Relaxed structures: CsAuBr3

Films of CsAuBr3 with (100) faces were cut to different thicknesses. Each has the bulk's composition, and bare surfaces. The in-plane lattice was held at the bulk's, and all atoms relaxed.

CsAuBr3 (I4/mmm), relaxed in PBEsol (GPAW):
{"group": "I4/mmm", "cell": {"a": 7.655, "c": 11.277}, "sites": [["Au", "2a", 0, 0, 0], ["Au", "2b", 0, 0, 0.5], ["Br", "4e", 0, 0, 0.2818], ["Br", "8h", 0.2317, 0.2317, 0], ["Cs", "4d", 0, 0.5, 0.25]]}

The (100) surface of CsAuBr3 (I4/mmm), 3.8 Å film, relaxed in r2SCAN (VASP):
10
Lattice="11.4757 0 0 0 7.7961 0 0 0 16.5193" pbc="T T F"
Br 5.738 2.155 6.523
Br 5.738 5.642 6.523
Cs 3.229 0 8.26
Cs 8.247 0 8.26
Au 0 3.898 8.26
Br 2.392 3.898 8.26
Au 5.738 3.898 8.26
Br 9.084 3.898 8.26
Br 5.738 2.155 9.996
Br 5.738 5.642 9.996

The (100) surface of CsAuBr3 (I4/mmm), 3.8 Å film, relaxed in PBEsol (GPAW):
10
Lattice="11.277 0 0 0 7.6537 0 0 0 16.5193" pbc="T T F"
Br 5.638 2.081 6.522
Br 5.638 5.572 6.522
Cs 3.184 0 8.26
Cs 8.093 0 8.26
Au 0 3.827 8.26
Br 2.396 3.827 8.26
Au 5.638 3.827 8.26
Br 8.881 3.827 8.26
Br 5.638 2.081 9.997
Br 5.638 5.572 9.997

The (100) surface of CsAuBr3 (I4/mmm), 7.6 Å film, relaxed in r2SCAN (VASP):
20
Lattice="11.4757 0 0 0 7.7961 0 0 0 20.3408" pbc="T T F"
Br 5.738 2.105 6.573
Br 5.738 5.691 6.573
Br 2.41 3.898 8.1
Br 9.065 3.898 8.1
Au 0 3.898 8.17
Au 5.738 3.898 8.277
Cs 3.119 0 8.415
Cs 8.357 0 8.415
Br 5.738 2.179 10.068
Br 5.738 5.617 10.068
Br 0 1.719 10.273
Br 0 6.077 10.273
Cs 2.619 3.898 11.926
Cs 8.857 3.898 11.926
Au 0 0 12.064
Br 3.328 0 12.241
Au 5.738 0 12.171
Br 8.148 0 12.241
Br 0 1.793 13.767
Br 0 6.003 13.767

The (100) surface of CsAuBr3 (I4/mmm), 7.6 Å film, relaxed in PBEsol (GPAW):
20
Lattice="11.277 0 0 0 7.6537 0 0 0 20.3408" pbc="T T F"
Br 5.638 2.017 6.631
Br 5.638 5.637 6.631
Br 2.418 3.827 8.107
Br 8.859 3.827 8.107
Au 0 3.827 8.217
Au 5.638 3.827 8.329
Cs 3.093 0 8.454
Cs 8.184 0 8.454
Br 5.638 2.11 10.137
Br 5.638 5.543 10.137
Br 0 1.717 10.204
Br 0 5.937 10.204
Cs 2.546 3.827 11.887
Cs 8.731 3.827 11.887
Au 0 0 12.011
Au 5.638 0 12.124
Br 3.221 0 12.234
Br 8.056 0 12.234
Br 0 1.81 13.709
Br 0 5.844 13.709

The (100) surface of CsAuBr3 (I4/mmm), 11.5 Å film, relaxed in r2SCAN (VASP):
30
Lattice="11.4757 0 0 0 7.7961 0 0 0 24.1623" pbc="T T F"
Br 5.738 2.111 6.467
Br 5.738 5.685 6.467
Br 2.412 3.898 8.101
Br 9.063 3.898 8.101
Au 0 3.898 8.162
Au 5.738 3.898 8.168
Cs 3.064 0 8.304
Cs 8.412 0 8.304
Br 5.738 2.172 9.953
Br 5.738 5.624 9.953
Br 0 1.752 10.313
Br 0 6.044 10.313
Au 0 0 12.081
Br 3.303 0 12.081
Au 5.738 0 12.081
Br 8.173 0 12.081
Cs 2.776 3.898 12.081
Cs 8.7 3.898 12.081
Br 0 1.752 13.85
Br 0 6.044 13.85
Br 5.738 2.172 14.209
Br 5.738 5.624 14.209
Cs 3.064 0 15.859
Cs 8.412 0 15.859
Au 0 3.898 16
Au 5.738 3.898 15.995
Br 2.412 3.898 16.061
Br 9.063 3.898 16.061
Br 5.738 2.111 17.695
Br 5.738 5.685 17.695

The (100) surface of CsAuBr3 (I4/mmm), 11.5 Å film, relaxed in PBEsol (GPAW):
30
Lattice="11.277 0 0 0 7.6537 0 0 0 24.1623" pbc="T T F"
Br 5.638 2.022 6.56
Br 5.638 5.632 6.56
Br 2.421 3.827 8.139
Br 8.856 3.827 8.139
Au 0 3.827 8.25
Au 5.638 3.827 8.254
Cs 3.029 0 8.366
Cs 8.248 0 8.366
Br 5.638 2.099 10.054
Br 5.638 5.555 10.054
Br 0 1.757 10.298
Br 0 5.897 10.298
Au 0 0 12.081
Br 3.186 0 12.081
Au 5.638 0 12.081
Br 8.091 0 12.081
Cs 2.699 3.827 12.081
Cs 8.578 3.827 12.081
Br 0 1.757 13.864
Br 0 5.897 13.864
Br 5.638 2.099 14.109
Br 5.638 5.555 14.109
Cs 3.029 0 15.796
Cs 8.248 0 15.796
Au 0 3.827 15.912
Au 5.638 3.827 15.908
Br 2.421 3.827 16.024
Br 8.856 3.827 16.024
Br 5.638 2.022 17.602
Br 5.638 5.632 17.602

The (100) surface of CsAuBr3 (I4/mmm), 15.3 Å film, relaxed in r2SCAN (VASP):
40
Lattice="11.4757 0 0 0 7.7961 0 0 0 27.9838" pbc="T T F"
Br 5.738 2.109 6.429
Br 5.738 5.687 6.429
Au 0 3.898 8.133
Br 2.413 3.898 8.061
Au 5.738 3.898 8.132
Br 9.062 3.898 8.061
Cs 3.081 0 8.271
Cs 8.395 0 8.271
Br 5.738 2.17 9.919
Br 5.738 5.626 9.919
Br 0 1.749 10.238
Br 0 6.047 10.238
Au 0 0 12.003
Au 5.738 0 12.048
Cs 2.834 3.898 12.014
Cs 8.641 3.898 12.014
Br 3.299 0 12.054
Br 8.176 0 12.054
Br 0 1.762 13.767
Br 0 6.034 13.767
Br 5.738 2.136 14.217
Br 5.738 5.66 14.217
Au 0 3.898 15.936
Br 2.439 3.898 15.93
Br 9.037 3.898 15.93
Cs 2.904 0 15.97
Cs 8.572 0 15.97
Au 5.738 3.898 15.981
Br 5.738 2.149 17.746
Br 5.738 5.647 17.746
Br 0 1.728 18.065
Br 0 6.068 18.065
Cs 2.657 3.898 19.713
Cs 8.818 3.898 19.713
Au 0 0 19.852
Br 3.324 0 19.923
Au 5.738 0 19.851
Br 8.151 0 19.923
Br 0 1.789 21.555
Br 0 6.007 21.555

The (100) surface of CsAuBr3 (I4/mmm), 15.3 Å film, relaxed in PBEsol (GPAW):
40
Lattice="11.277 0 0 0 7.6537 0 0 0 27.9838" pbc="T T F"
Br 5.638 2.019 6.553
Br 5.638 5.634 6.553
Br 2.42 3.827 8.13
Br 8.857 3.827 8.13
Au 5.638 3.827 8.249
Au 0 3.827 8.252
Cs 3.053 0 8.365
Cs 8.224 0 8.365
Br 5.638 2.096 10.051
Br 5.638 5.557 10.051
Br 0 1.752 10.26
Br 0 5.902 10.26
Au 0 0 12.04
Cs 2.774 3.827 12.045
Cs 8.503 3.827 12.045
Br 3.184 0 12.08
Au 5.638 0 12.085
Br 8.093 0 12.08
Br 0 1.772 13.814
Br 0 5.881 13.814
Br 5.638 2.054 14.17
Br 5.638 5.599 14.17
Cs 2.864 0 15.939
Cs 8.413 0 15.939
Au 0 3.827 15.899
Br 2.455 3.827 15.903
Au 5.638 3.827 15.944
Br 8.822 3.827 15.903
Br 5.638 2.075 17.724
Br 5.638 5.579 17.724
Br 0 1.731 17.933
Br 0 5.923 17.933
Cs 2.585 3.827 19.619
Cs 8.692 3.827 19.619
Au 0 0 19.734
Au 5.638 0 19.731
Br 3.218 0 19.854
Br 8.059 0 19.854
Br 0 1.808 21.431
Br 0 5.846 21.431
